Computed properties of Sn3S4Te2 (P-3m1)

Sn3S4Te2 was modelled from Hf3S4Te2 (P-3m1; itself made from HfS2 by substitution) by replacing Hf by Sn.

Method
Structure relaxed by rVV10 in our DFT code. Also run on that structure: the hybrid HSE06 (our DFT code). Relaxed separately: r2SCAN+rVV10 (our DFT code) and LDA (VASP).

Computing times, on virtual CPUs of a shared AMD EPYC server
Method | k-points | One run
rVV10 (our DFT code) | 10×10×2 | 30 s on 1 CPU
LDA (VASP) | 10×10×2 | not given
r2SCAN+rVV10 (our DFT code) | 10×10×2 | 24 s on 1 CPU
HSE06 (our DFT code) | 10×10×2 | 40 s on 8 CPUs
One run is the wall time to compute the 9-atom cell from scratch, at fixed geometry with those k-points, plus any analysis of its bands, orbitals and charges, which differs between methods.

The formation energy's elemental references include the S8 molecule. HSE06 tends to make a metal's bands too wide and its moments too large, so a GGA is often nearer to measurement. The density of states is a broadened average over interpolated bands, and can be 20% or more from the value at the Fermi level itself. The geometry comes from the rVV10 functional, which tends to make lattice constants too large, by up to about 3%.

Structure
The crystal is trigonal (P-3m1). Its primitive cell in extended XYZ format, in Å:
9
Lattice="3.8626 0 0 -1.9313 3.3451 0 0 0 18.555" pbc="T T T"
S 1.931 1.115 1.318
S 0 2.23 17.237
S 1.931 1.115 7.809
S 0 2.23 10.746
Te 0 2.23 4.775
Te 1.931 1.115 13.78
Sn 0 0 15.775
Sn 0 0 2.78
Sn 0 0 9.277

Properties
Formation energy (eV/atom): rVV10 gives −0.293, r2SCAN+rVV10 gives −0.368, LDA gives −0.323
Volume per atom (Å³): rVV10 gives 26.64, r2SCAN+rVV10 gives 26.05, LDA gives 24.28
Bulk modulus (GPa): rVV10 gives 31, r2SCAN+rVV10 gives 31
Density of states at E_F (states/eV per atom): rVV10 gives 0.39, HSE06 gives 0.24, r2SCAN+rVV10 gives 0.25, LDA gives 0.33
Shear modulus (GPa): rVV10 gives 13, r2SCAN+rVV10 gives 14
Highest phonon at Γ (cm⁻¹): rVV10 gives 291, r2SCAN+rVV10 gives 322

It has no band gap in rVV10, and the states at the Fermi level are mainly Te p and S p. It has none in HSE06 either.

Stability
At 0 K, rVV10 finds no imaginary vibration at the zone centre.